Relaxed structures: SnSe2

In SnSe2, one Se atom in 18 was replaced by Si or Ge. All runs used one cell of 27 atoms, in which the atoms and the lattice relaxed.

Si substituting for Se in SnSe2 (P-3m1), 1 in 18, relaxed in r2SCAN+rVV10 (our DFT code):
{"group": "R3m", "cell": {"a": 11.693, "c": 17.52}, "sites": [["Se", "3a", 0, 0, 0.0279], ["Se", "3a", 0, 0, 0.3755], ["Se", "9b", 0.1033, 0.2066, 0.849], ["Se", "9b", 0.1047, 0.2094, 0.5568], ["Se", "9b", 0.1078, 0.2156, 0.2078], ["Se", "18c", 0.0211, 0.3377, 0.028], ["Si", "3a", 0, 0, 0.6352], ["Sn", "9b", 0.1981, 0.099, 0.7401], ["Sn", "9b", 0.2218, 0.4436, 0.782], ["Sn", "9b", 0.2222, 0.1111, 0.4621]]}

Si substituting for Se in SnSe2 (P-3m1), 1 in 18, relaxed in rVV10 (our DFT code):
{"group": "R3m", "cell": {"a": 12.191, "c": 16.491}, "sites": [["Se", "3a", 0, 0, 0.0189], ["Se", "3a", 0, 0, 0.3546], ["Se", "9b", 0.1027, 0.2055, 0.5559], ["Se", "9b", 0.1059, 0.2118, 0.8669], ["Se", "9b", 0.1086, 0.5543, 0.8833], ["Se", "18c", 0.0011, 0.343, 0.685], ["Si", "3a", 0, 0, 0.6306], ["Sn", "9b", 0.2, 0.1, 0.755], ["Sn", "9b", 0.2187, 0.1093, 0.1177], ["Sn", "9b", 0.2215, 0.4431, 0.1166]]}

Si substituting for Se in SnSe2 (P-3m1), 1 in 18, relaxed in LDA (VASP):
{"group": "R3m", "cell": {"a": 11.754, "c": 15.941}, "sites": [["Se", "3a", 0, 0, 0.0179], ["Se", "3a", 0, 0, 0.3521], ["Se", "9b", 0.1049, 0.2098, 0.5542], ["Se", "9b", 0.1055, 0.2109, 0.8686], ["Se", "9b", 0.1083, 0.5542, 0.8845], ["Se", "18c", 0.0022, 0.3434, 0.6828], ["Si", "3a", 0, 0, 0.6378], ["Sn", "9b", 0.2039, 0.1019, 0.7567], ["Sn", "9b", 0.2191, 0.1096, 0.1176], ["Sn", "9b", 0.2221, 0.4443, 0.1168]]}

Ge substituting for Se in SnSe2 (P-3m1), 1 in 18, relaxed in r2SCAN+rVV10 (our DFT code):
{"group": "R3m", "cell": {"a": 11.474, "c": 18.321}, "sites": [["Ge", "3a", 0, 0, 0.9414], ["Se", "3a", 0, 0, 0.3642], ["Se", "3a", 0, 0, 0.6879], ["Se", "9b", 0.1029, 0.5514, 0.8776], ["Se", "9b", 0.1072, 0.5536, 0.1993], ["Se", "9b", 0.1087, 0.2174, 0.8656], ["Se", "18c", 0.0027, 0.3276, 0.0271], ["Sn", "9b", 0.1988, 0.0994, 0.1161], ["Sn", "9b", 0.2208, 0.4416, 0.4399], ["Sn", "9b", 0.2217, 0.4434, 0.1162]]}

Ge substituting for Se in SnSe2 (P-3m1), 1 in 18, relaxed in rVV10 (our DFT code) (doubtful: it relaxed to a cell whose proportions differ from the given one's by over 8%):
{"group": "R3m", "cell": {"a": 12.108, "c": 16.845}, "sites": [["Ge", "3a", 0, 0, 0.6247], ["Se", "3a", 0, 0, 0.0203], ["Se", "3a", 0, 0, 0.3432], ["Se", "9b", 0.1052, 0.5526, 0.8759], ["Se", "9b", 0.1054, 0.2108, 0.5394], ["Se", "9b", 0.1086, 0.5543, 0.5506], ["Se", "18c", 0.0034, 0.3294, 0.6832], ["Sn", "9b", 0.2188, 0.1094, 0.7845], ["Sn", "9b", 0.2192, 0.1096, 0.1164], ["Sn", "9b", 0.2203, 0.4406, 0.1041]]}

Ge substituting for Se in SnSe2 (P-3m1), 1 in 18, relaxed in LDA (VASP) (doubtful: it relaxed to a cell whose proportions differ from the given one's by over 8%):
{"group": "R3m", "cell": {"a": 11.622, "c": 16.479}, "sites": [["Ge", "3a", 0, 0, 0.9587], ["Se", "3a", 0, 0, 0.3528], ["Se", "3a", 0, 0, 0.6781], ["Se", "9b", 0.1051, 0.5526, 0.2106], ["Se", "9b", 0.1075, 0.215, 0.8731], ["Se", "9b", 0.1092, 0.5546, 0.8842], ["Se", "18c", 0.003, 0.3396, 0.6825], ["Sn", "9b", 0.2143, 0.1071, 0.115], ["Sn", "9b", 0.2199, 0.1099, 0.4499], ["Sn", "9b", 0.2203, 0.4406, 0.4389]]}
